Relaxed structures: Rb2PdAgF6

Films of Rb2PdAgF6 with (100) faces were cut to different thicknesses. Each has the bulk's composition, and bare surfaces. Indices refer to the conventional cell of the ordered crystal (I4/mmm). On the cubic axes of the simpler crystal in which Pd and Ag aren't told apart, (100) is of the type {110}. The in-plane lattice was held at the bulk's, and all atoms relaxed.

The (100) surface of Rb2PdAgF6 (I4/mmm), 6.1 Å film, relaxed in PBEsol:
20
Lattice="6.1104 0 0 0 8.643 0 0 0 18.9491" pbc="T T F"
F 1.614 4.322 6.708
F 4.496 4.322 6.708
Ag 3.055 0 7.854
F 3.055 2.091 8.035
Rb 0 2.396 7.963
Pd 3.055 4.322 8.009
Rb 0 6.247 7.963
F 3.055 6.552 8.035
F 1.67 4.322 9.429
F 4.44 4.322 9.429
F 1.385 0 9.52
F 4.726 0 9.52
Pd 0 0 10.94
F 0 2.23 10.915
F 0 6.413 10.915
Rb 3.055 1.926 10.986
Rb 3.055 6.717 10.986
Ag 0 4.322 11.095
F 1.441 0 12.241
F 4.669 0 12.241

The (100) surface of Rb2PdAgF6 (I4/mmm), 9.2 Å film, relaxed in PBEsol:
30
Lattice="6.1104 0 0 0 8.643 0 0 0 22.0039" pbc="T T F"
F 1.614 4.322 6.662
F 4.497 4.322 6.662
Ag 3.055 0 7.924
Rb 0 2.387 7.878
Rb 0 6.256 7.878
F 3.055 2.059 8.023
Pd 3.055 4.322 7.962
F 3.055 6.584 8.023
F 1.635 4.322 9.373
F 4.476 4.322 9.373
F 1.388 0 9.56
F 4.722 0 9.56
Pd 0 0 11.002
F 0 2.045 11.002
Rb 3.055 2.142 11.002
Ag 0 4.322 11.002
Rb 3.055 6.501 11.002
F 0 6.598 11.002
F 1.388 0 12.444
F 4.722 0 12.444
F 1.635 4.322 12.631
F 4.476 4.322 12.631
F 3.055 2.059 13.981
Pd 3.055 4.322 14.042
F 3.055 6.584 13.981
Ag 3.055 0 14.08
Rb 0 2.387 14.126
Rb 0 6.256 14.126
F 1.614 4.322 15.342
F 4.497 4.322 15.342

The (100) surface of Rb2PdAgF6 (I4/mmm), 12.2 Å film, relaxed in PBEsol:
40
Lattice="6.1104 0 0 0 8.643 0 0 0 25.0587" pbc="T T F"
F 1.613 4.322 6.671
F 4.498 4.322 6.671
Ag 3.055 0 7.909
Rb 0 2.39 7.896
Rb 0 6.253 7.896
F 3.055 2.062 8.022
Pd 3.055 4.322 7.969
F 3.055 6.581 8.022
F 1.637 4.322 9.384
F 4.473 4.322 9.384
F 1.392 0 9.544
F 4.719 0 9.544
Pd 0 0 10.978
F 0 2.096 10.99
Rb 3.055 2.154 10.963
Ag 0 4.322 11.039
F 0 6.547 10.99
Rb 3.055 6.489 10.963
F 1.428 0 12.41
F 4.683 0 12.41
F 1.628 4.322 12.649
F 4.483 4.322 12.649
Ag 3.055 0 14.02
Rb 0 2.168 14.096
F 3.055 2.226 14.069
Pd 3.055 4.322 14.08
F 3.055 6.417 14.069
Rb 0 6.476 14.096
F 1.664 4.322 15.515
F 4.447 4.322 15.515
F 1.418 0 15.675
F 4.692 0 15.675
F 0 2.26 17.037
F 0 6.383 17.037
Pd 0 0 17.089
Ag 0 4.322 17.15
Rb 3.055 1.931 17.163
Rb 3.055 6.712 17.163
F 1.442 0 18.388
F 4.668 0 18.388
